Computed properties of Zr4AuGaN2 (P-6m2)

The starting structure is a calculated one from the Open Quantum Materials Database.

r2SCAN: meta-GGA DFT (our DFT code), gave the structure
HSE06: hybrid DFT (our DFT code), relaxed for itself
PBEsol: plane-wave DFT (our DFT code), relaxed for itself

Computing times, on virtual CPUs of a shared AMD EPYC server
Method | k-points | One run
r2SCAN (our DFT code) | 14×14×3 | 76 s on 1 CPU
PBEsol (our DFT code) | 14×14×3 | 53 s on 1 CPU
MS-B86bl (VASP) | 14×14×3 | not given
r2SCAN+SOC (our DFT code) | 14×14×3 | 91 s on 2 CPUs
HSE06 (our DFT code) | 11×11×3 | 67 s on 6 CPUs
One run is the wall time to compute the 8-atom cell from scratch, at fixed geometry with those k-points, plus any analysis of its bands, orbitals and charges, which differs between methods.

The resistivity is only the part that phonons cause in a perfect, ordered crystal, by the Boltzmann equation with harmonic phonons and no thermal expansion. In tests, half of 74 compounds measured 1.1 to 2 times r2SCAN's value, or 1.2 to 2.1 times PBEsol's, in part from their defects. A quarter measured more, carbides often several times as much, and a few about a third less than was computed. Spin-orbit coupling is left out, and can matter with Au: in tests with Ta, W, Re, Ir and Pt, leaving it out put the resistivity 4 to 36% low. The mean over directions is the inverse of the mean conductivity, and is near a polycrystal's value. HSE06 tends to make a metal's bands too wide and its moments too large, so a GGA is often nearer to measurement.

The crystal is hexagonal (P-6m2). Its primitive cell in fractional coordinates:
a, b, c = 3.287, 3.287, 13.953 Å; α, β, γ = 90°, 90°, 120°
N 0.6667 0.3333 0.2501
N 0.6667 0.3333 0.7499
Ga 0.3333 0.6667 0.5
Zr 0 0 0.3408
Zr 0 0 0.6592
Zr 0.3333 0.6667 0.1612
Zr 0.3333 0.6667 0.8388
Au 0 0 0

Method | Formation energy (eV/atom) | Volume per atom (Å³) | Resistivity from phonons at 300 K (mean over directions), in μΩ cm | Bulk modulus (GPa)
r2SCAN | −1.245 | 16.32 | 39.7 | n/a
HSE06 | −1.208 | 16.20 | n/a | n/a
PBEsol | −1.240 | 15.92 | 50.9 | 164

It has no band gap in r2SCAN, and the states at the Fermi level are mainly Zr d. It has none in HSE06 either.

At 0 K, r2SCAN finds no imaginary vibration in a supercell of 400 atoms.